Relaxed structures: HfZrTiN3

The Zr and Hf atoms of HfZrTiN3 were arranged in different patterns on the sites that they share. All patterns used one cell of 12 atoms with 4 of these sites, and the atoms and the lattice relaxed.

HfZrTiN3 (P21/m), relaxed in PBEsol (VASP):
{"group": "P2_1/m", "cell": {"a": 5.447, "b": 3.135, "c": 7.624, "beta": 90.1}, "sites": [["Hf", "2e", 0.0838, 0.75, 0.6762], ["N", "2e", 0.0788, 0.75, 0.1563], ["N", "2e", 0.2405, 0.25, 0.5022], ["N", "2e", 0.4116, 0.75, 0.8465], ["Ti", "2e", 0.2539, 0.25, 0.0013], ["Zr", "2e", 0.4175, 0.75, 0.3256]]}

HfZrTiN3 (Cm), relaxed in r2SCAN (VASP):
{"group": "Cm", "cell": {"a": 5.47, "b": 3.158, "c": 7.693, "beta": 90.05}, "sites": [["Hf", "2a", 0.3279, 0, 0.676], ["N", "2a", 0.1613, 0.5, 0.84], ["N", "2a", 0.3278, 0, 0.1517], ["N", "2a", 0.4945, 0.5, 0.5099], ["Ti", "2a", 0.4945, 0.5, 0.0035], ["Zr", "2a", 0.1612, 0.5, 0.3252]]}

HfZrTiN3 (Cm), relaxed in PBEsol (VASP):
{"group": "Cm", "cell": {"a": 5.433, "b": 3.137, "c": 7.639, "beta": 90.06}, "sites": [["Hf", "2a", 0.328, 0, 0.6762], ["N", "2a", 0.1613, 0.5, 0.8423], ["N", "2a", 0.3278, 0, 0.1515], ["N", "2a", 0.4945, 0.5, 0.5082], ["Ti", "2a", 0.4945, 0.5, 0.0027], ["Zr", "2a", 0.1612, 0.5, 0.3254]]}
